TiVHg (I4mm)

TiVHg was derived from ScVHg (I4mm; itself made from Hf2Zn by substitution) by replacing Sc by Ti.

Method
Structure relaxed by PBEsol in the program VASP. Relaxed separately: the machine-learned potential PET-OMat-S.

Computing times, on virtual CPUs of a shared server
Method | k-points | One run
PBEsol (VASP) | 13×13×13 | 1.9 min on 1 CPU
PET-OMat-S | n/a | under 1 s on 1 CPU
One run is the wall time to compute the 3-atom cell from scratch, at fixed geometry with those k-points, plus any analysis of its bands, orbitals and charges, which differs between methods.

A machine-learned potential finds that this structure, once disturbed, distorts and gains at least 25 meV per atom. The density of states is a broadened average over interpolated bands, and can be 20% or more from the value at the Fermi level itself. The Fermi velocity is from interpolated bands, which at times puts it 10 to 20% too low. A review of the runs doubts the density of states, as the average over energy may be far from the value at the Fermi level itself, and can even change the other way.

Structure
The crystal is tetragonal (I4mm). Its primitive cell in JSON:
{"lattice_angstrom": [[0.0, -2.7725, 0.0], [-2.7725, 0.0, 0.0], [1.3862, -1.3862, -6.4297]], "species": ["Ti", "V", "Hg"], "fractional": [[0.324, 0.676, 0.3519], [0.673, 0.327, 0.654], [0.003, 0.997, 0.994]]}

Properties
Property | PBEsol | PET-OMat-S
Formation energy (eV/atom) | 0.078 | 0.146
Volume per atom (Å³) | 16.47 | 17.18
Density of states at E_F (states/eV per atom) | 1.12 | n/a
Mean Fermi velocity (10⁵ m/s) | 2.5 | n/a

It has no band gap in PBEsol, and the states at the Fermi level are mainly V d and Ti d.

Stability
At 0 K, PET-OMat-S finds it unstable against strain. In PBEsol it is unstable against its elements.